Relaxed structures: PtPdAg4

In PtPdAg4, every Pt atom was replaced by Ni, Cu or Rh. Each began in the structure of PtPdAg4, and the atoms and the lattice relaxed within its symmetry.

PtPdAg4 (Pmmm), relaxed in PBEsol (our DFT code):
{"group": "Pmmm", "cell": {"a": 2.806, "b": 4.027, "c": 8.446}, "sites": [["Ag", "2q", 0, 0, 0.3341], ["Ag", "2t", 0.5, 0.5, 0.1646], ["Pd", "1a", 0, 0, 0], ["Pt", "1h", 0.5, 0.5, 0.5]]}

PtPdAg4 (Pmmm), relaxed in vdW-DF3-opt1 (Quantum ESPRESSO):
{"group": "Pmmm", "cell": {"a": 2.821, "b": 4.049, "c": 8.49}, "sites": [["Ag", "2q", 0, 0, 0.3341], ["Ag", "2t", 0.5, 0.5, 0.1647], ["Pd", "1a", 0, 0, 0], ["Pt", "1h", 0.5, 0.5, 0.5]]}

PtPdAg4 (Pmmm), relaxed in AM05 (VASP):
{"group": "Pmmm", "cell": {"a": 2.802, "b": 4.024, "c": 8.435}, "sites": [["Ag", "2q", 0, 0, 0.3343], ["Ag", "2t", 0.5, 0.5, 0.1647], ["Pd", "1a", 0, 0, 0], ["Pt", "1h", 0.5, 0.5, 0.5]]}

PtPdAg4 (Pmmm), relaxed in HSE06 (our DFT code):
{"group": "Pmmm", "cell": {"a": 2.832, "b": 4.107, "c": 8.584}, "sites": [["Ag", "2q", 0, 0, 0.3353], ["Ag", "2t", 0.5, 0.5, 0.1646], ["Pd", "1a", 0, 0, 0], ["Pt", "1h", 0.5, 0.5, 0.5]]}

PtPdAg4 (Pmmm), relaxed in LDA (SIESTA):
{"group": "Pmmm", "cell": {"a": 2.777, "b": 3.995, "c": 8.369}, "sites": [["Ag", "2q", 0, 0, 0.3337], ["Ag", "2t", 0.5, 0.5, 0.1642], ["Pd", "1a", 0, 0, 0], ["Pt", "1h", 0.5, 0.5, 0.5]]}

NiPdAg4 (Pmmm), relaxed in PBEsol (our DFT code):
{"group": "Pmmm", "cell": {"a": 2.792, "b": 3.884, "c": 8.405}, "sites": [["Ag", "2q", 0, 0, 0.3418], ["Ag", "2t", 0.5, 0.5, 0.1704], ["Ni", "1h", 0.5, 0.5, 0.5], ["Pd", "1a", 0, 0, 0]]}

NiPdAg4 (Pmmm), relaxed in HSE06 (our DFT code):
{"group": "Pmmm", "cell": {"a": 2.848, "b": 3.915, "c": 8.574}, "sites": [["Ag", "2q", 0, 0, 0.3425], ["Ag", "2t", 0.5, 0.5, 0.1698], ["Ni", "1h", 0.5, 0.5, 0.5], ["Pd", "1a", 0, 0, 0]]}

CuPdAg4 (Pmmm), relaxed in PBEsol (our DFT code):
{"group": "Pmmm", "cell": {"a": 2.816, "b": 3.871, "c": 8.484}, "sites": [["Ag", "2q", 0, 0, 0.3406], ["Ag", "2t", 0.5, 0.5, 0.1685], ["Cu", "1h", 0.5, 0.5, 0.5], ["Pd", "1a", 0, 0, 0]]}

CuPdAg4 (Pmmm), relaxed in vdW-DF3-opt1 (Quantum ESPRESSO):
{"group": "Pmmm", "cell": {"a": 2.833, "b": 3.884, "c": 8.529}, "sites": [["Ag", "2q", 0, 0, 0.3408], ["Ag", "2t", 0.5, 0.5, 0.1687], ["Cu", "1h", 0.5, 0.5, 0.5], ["Pd", "1a", 0, 0, 0]]}

CuPdAg4 (Pmmm), relaxed in HSE06 (our DFT code):
{"group": "Pmmm", "cell": {"a": 2.858, "b": 3.997, "c": 8.561}, "sites": [["Ag", "2q", 0, 0, 0.3394], ["Ag", "2t", 0.5, 0.5, 0.1673], ["Cu", "1h", 0.5, 0.5, 0.5], ["Pd", "1a", 0, 0, 0]]}

RhPdAg4 (Pmmm), spin-polarized, relaxed in AM05 (VASP):
{"group": "Pmmm", "cell": {"a": 2.765, "b": 4.019, "c": 8.448}, "sites": [["Ag", "2q", 0, 0, 0.3357], ["Ag", "2t", 0.5, 0.5, 0.1655], ["Pd", "1a", 0, 0, 0], ["Rh", "1h", 0.5, 0.5, 0.5]]}

RhPdAg4 (Pmmm), spin-polarized, relaxed in HSE06 (our DFT code):
{"group": "Pmmm", "cell": {"a": 2.795, "b": 4.118, "c": 8.608}, "sites": [["Ag", "2q", 0, 0, 0.3355], ["Ag", "2t", 0.5, 0.5, 0.1648], ["Pd", "1a", 0, 0, 0], ["Rh", "1h", 0.5, 0.5, 0.5]]}

RhPdAg4 (Pmmm), spin-polarized, relaxed in LDA (SIESTA):
{"group": "Pmmm", "cell": {"a": 2.743, "b": 3.99, "c": 8.376}, "sites": [["Ag", "2q", 0, 0, 0.3354], ["Ag", "2t", 0.5, 0.5, 0.1651], ["Pd", "1a", 0, 0, 0], ["Rh", "1h", 0.5, 0.5, 0.5]]}

NiPdAg4 (Pmmm), held on the lattice of PtPdAg4, relaxed in r2SCAN (our DFT code):
{"group": "Pmmm", "cell": {"a": 2.833, "b": 4.079, "c": 8.524}, "sites": [["Ag", "2q", 0, 0, 0.3415], ["Ag", "2t", 0.5, 0.5, 0.1703], ["Ni", "1h", 0.5, 0.5, 0.5], ["Pd", "1a", 0, 0, 0]]}

NiPdAg4 (Pmmm), held on the lattice of PtPdAg4, relaxed in PBEsol (our DFT code):
{"group": "Pmmm", "cell": {"a": 2.806, "b": 4.026, "c": 8.447}, "sites": [["Ag", "2q", 0, 0, 0.341], ["Ag", "2t", 0.5, 0.5, 0.17], ["Ni", "1h", 0.5, 0.5, 0.5], ["Pd", "1a", 0, 0, 0]]}

NiPdAg4 (Pmmm), held on the lattice of PtPdAg4, relaxed in HSE06 (our DFT code):
{"group": "Pmmm", "cell": {"a": 2.832, "b": 4.107, "c": 8.584}, "sites": [["Ag", "2q", 0, 0, 0.3414], ["Ag", "2t", 0.5, 0.5, 0.1694], ["Ni", "1h", 0.5, 0.5, 0.5], ["Pd", "1a", 0, 0, 0]]}
